Relaxed structures: AgCuF6

In AgCuF6, every F atom was replaced by Cl or Br. Each began in the structure of AgCuF6, and the atoms and the lattice relaxed within its symmetry.

AgCuF6 (R-3), spin-polarized, relaxed in LDA (CP2K):
{"group": "R-3", "cell": {"a": 4.94, "c": 13.686}, "sites": [["Ag", "3a", 0, 0, 0], ["Cu", "3b", 0, 0, 0.5], ["F", "18f", 0.0158, 0.6463, 0.2462]]}

AgCuCl6 (R-3), unstable to distortion according to a learned potential, relaxed in HSE06 (our DFT code):
{"group": "R-3", "cell": {"a": 6.303, "c": 16.175}, "sites": [["Ag", "3a", 0, 0, 0], ["Cl", "18f", 0.0068, 0.3805, 0.2476], ["Cu", "3b", 0, 0, 0.5]]}

AgCuCl6 (R-3), unstable to distortion according to a learned potential, relaxed in HISS (our DFT code):
{"group": "R-3", "cell": {"a": 6.242, "c": 16.149}, "sites": [["Ag", "3a", 0, 0, 0], ["Cl", "18f", 0.0016, 0.3768, 0.2483], ["Cu", "3b", 0, 0, 0.5]]}

AgCuCl6 (R-3), unstable to distortion according to a learned potential, relaxed in LDA (CP2K):
{"group": "R-3", "cell": {"a": 5.891, "c": 16.08}, "sites": [["Ag", "3a", 0, 0, 0], ["Cl", "18f", 0.0041, 0.6797, 0.4196], ["Cu", "3b", 0, 0, 0.5]]}

AgCuBr6 (R-3), unstable to distortion according to a learned potential, relaxed in HSE06 (our DFT code):
{"group": "R-3", "cell": {"a": 6.848, "c": 16.498}, "sites": [["Ag", "3a", 0, 0, 0], ["Br", "18f", 0.0086, 0.6307, 0.247], ["Cu", "3b", 0, 0, 0.5]]}

AgCuBr6 (R-3), unstable to distortion according to a learned potential, relaxed in HISS (our DFT code):
{"group": "R-3", "cell": {"a": 6.731, "c": 16.673}, "sites": [["Ag", "3a", 0, 0, 0], ["Br", "18f", 0.0058, 0.6313, 0.2471], ["Cu", "3b", 0, 0, 0.5]]}

AgCuBr6 (R-3), unstable to distortion according to a learned potential, relaxed in LDA (CP2K):
{"group": "R-3", "cell": {"a": 6.46, "c": 16.231}, "sites": [["Ag", "3a", 0, 0, 0], ["Br", "18f", 0.0047, 0.6797, 0.4193], ["Cu", "3b", 0, 0, 0.5]]}
